CaMn2B2O7 (R32)

The starting structure is that of SrAl2B2O7 (R32), with Al replaced by Mn, and Sr replaced by Ca.

Method
VASP relaxed the atoms and the lattice in PBE+U, with PBE PAW potentials (B, O, Ca_pv, Mn_pv), a 520 eV cutoff, Gaussian smearing of 0.05 eV, U = 3.9 eV on Mn d and 5×5×5 k-points along the computed cell's own vectors. r2SCAN was run once at that geometry, with no U, from the same starting spins. The spins are collinear and spin–orbit coupling is left out, so no moment has an orbital part. An atom's moment is the part within a sphere round it, so the atoms' moments needn't add up to the cell's. In a test, such moments on V to Ni lay typically 0.2 to 0.4 μB from measured ordered moments. In a test, a search of spin orders like the one below ended with antiparallel spins for three in four known antiferromagnets, and with parallel ones for seven in eight ferromagnets.

Computing times, on virtual CPUs of a shared server
Method | k-points | Work | Runs | Total CPU time
PBE+U (VASP) | 5×5×5 | 1 cell of 12 atoms, relaxed | 8 | 3.9 h
r2SCAN (VASP) | 5×5×5 | 1 cell of 12 atoms, fixed geometry | 1 | 9.4 min
A total includes any relaxation, mostly from another method's geometry, and further runs for band edges, spin states, other properties or references, whose cells and meshes can differ.

A machine-learned potential finds that the relaxed structure, once disturbed, distorts and gains about 11 meV per atom or more. In a metal, r2SCAN tends to overstate moments. The PBE+U formation energy is against the pure elements, each relaxed by the same method but with no U on Mn. It includes the fitted corrections of Wang et al. (2021) that the Materials Project uses: −0.687 eV for each O and −1.668 eV for each Mn. In a test on known compounds, such values lay typically 0.05 eV per atom from measured enthalpies, and over 0.18 in one case of ten. It doesn't show whether the crystal is stable against other compounds.

Structure
The crystal is trigonal (R32). Its 12-atom cell in extended XYZ format, in Å:
12
Lattice="2.5087 4.3453 0 -2.5087 4.3453 0 0 -2.8968 8.2307" pbc="T T T"
B 0 0 6.681
B 0 5.794 1.55
O -1.126 1.467 1.522
O -0.676 4.587 1.522
O 1.802 2.637 1.522
O 0 2.897 4.115
O -0.676 1.207 6.709
O -1.126 4.327 6.709
O 1.802 3.157 6.709
Ca 0 0 0
Mn 0 2.897 2.305
Mn 0 2.897 5.926

Spin moments in μB, in the same order of atoms:
PBE+U: 0.02 0.02 −0.03 −0.03 −0.03 −0.27 −0.03 −0.03 −0.03 0.00 4.06 4.06
r2SCAN: 0.02 0.02 0.02 0.02 0.02 −0.16 0.02 0.02 0.02 0.01 3.82 3.82

Results
Net spin moment of the 12-atom cell: PBE+U gives 8.00 μB, r2SCAN gives 8.00 μB
Formation energy: PBE+U gives −2.517 eV/atom
Volume: PBE+U gives 14.95 Å³ per atom

In PBE+U the state given has parallel spins, and no gap or one of under 0.1 eV. Its spins started with sizes of 5 μB on Mn. The crystal was first relaxed from a start with parallel spins, and two other patterns of signs were then tried at that geometry. The first state is the one given. The nearest other had antiparallel spins that cancel, and lay within 1 meV per atom of Mn of it, above or below. So small a difference leaves the true order open. The relaxation kept the symmetry of the atoms and their starting spins. Any distortions of under 0.02 Å were then averaged out.